Relaxed structures: Bi

The crystal structure of Bi was changed from Cmce to C2/m, bcc or R-3m. The composition was held, and the atoms and the lattice relaxed within each structure's symmetry.

Bi (Cmce), unstable to distortion according to a learned potential, relaxed in LDA (CP2K):
{"group": "Cmce", "cell": {"a": 11.246, "b": 6.592, "c": 6.586}, "sites": [["Bi", "8d", 0.2059, 0, 0], ["Bi", "8f", 0, 0.1785, 0.3328]]}

Bi (C2/m), unstable to distortion according to a learned potential, relaxed in r2SCAN (VASP):
{"group": "C2/m", "cell": {"a": 6.96, "b": 6.126, "c": 3.4, "beta": 111.22}, "sites": [["Bi", "4i", 0.2395, 0, 0.1427]]}

Bi (Im-3m), unstable to distortion according to a learned potential, relaxed in LDA (CP2K):
{"group": "Im-3m", "cell": {"a": 3.911}, "sites": [["Bi", "2a", 0, 0, 0]]}
